Computed properties of VTaFe4 (F-43m)

This crystal was derived from VMoFe4 (F-43m) by replacing Mo by Re, then replacing Re by Ta.

Method
The geometry is from r2SCAN (our DFT code, 500 eV cutoff) under symmetry constraints. Single-point runs followed with SCAN (VASP). Values from the machine-learned potential SevenNet-0 follow a separate relaxation.

Computing times, on virtual CPUs of a shared AMD EPYC server
Method | k-points | One run
r2SCAN (our DFT code) | 9×9×9 | 66 s on 1 CPU
SCAN (VASP) | 9×9×9 | not given
SevenNet-0 | n/a | under 1 s on 1 CPU
PBEsol+DMFT (w2dynamics) | 16×16×16 | not given
One run is the wall time to compute the 6-atom cell from scratch, at fixed geometry with those k-points, plus any analysis of its bands, orbitals and charges, which differs between methods. DMFT's k-points and times are for primitive cells, which can have fewer atoms, and one run covers its bands and all the iterations of its loop.

r2SCAN tends to overstate a metal's moments. The density of states is a broadened average over interpolated bands, and can be 20% or more from the value at the Fermi level itself. The spins were started parallel, and another order may lie lower.

Structure
The crystal is cubic (F-43m). Its primitive cell in POSCAR format:
VTaFe4
1.0
-2.3962 -2.3962 3.3888
0 -4.7924 0
2.3962 -2.3962 3.3888
V Fe Ta
1 4 1
Direct
0 0 0
0.3745 0.8765 0.3745
0.3745 0.3745 0.8765
0.3745 0.3745 0.3745
0.8765 0.3745 0.3745
0.75 0.75 0.75

Properties
Property | r2SCAN | SevenNet-0 | SCAN
Formation energy (eV/atom) | −0.011 | −0.197 | n/a
Spin moment per atom (μB) | 1.61 | n/a | 1.59
Volume per atom (Å³) | 12.97 | 12.10 | n/a
Bulk modulus (GPa) | 177 | 156 | n/a
Density of states at E_F (states/eV per atom) | 0.74 | n/a | 0.81
Shear modulus (GPa) | 108 | 58 | n/a
Debye temperature from elasticity (K) | 468 | 344 | n/a

It has no band gap in r2SCAN, and the states at the Fermi level are mainly Fe d and V d. LDA in the program GPAW has no result, as it didn't converge within the allowed steps. rMS-RPBEl in the program VASP has no result, as it failed a test of convergence. Dynamical mean-field theory (PBEsol+DMFT in w2dynamics; U = 6.6 eV and J = 0.82 eV on Fe d; U = 4.9 eV and J = 0.64 eV on V d) describes the paramagnet at 600 K. Such results depend on U and J. The paramagnet is a Fermi liquid. It has a mass enhancement of 2.0 and unscreened d moments of up to 0.8 μB.

Stability
At 0 K, PBEsol in our DFT code finds no imaginary vibration at the zone centre.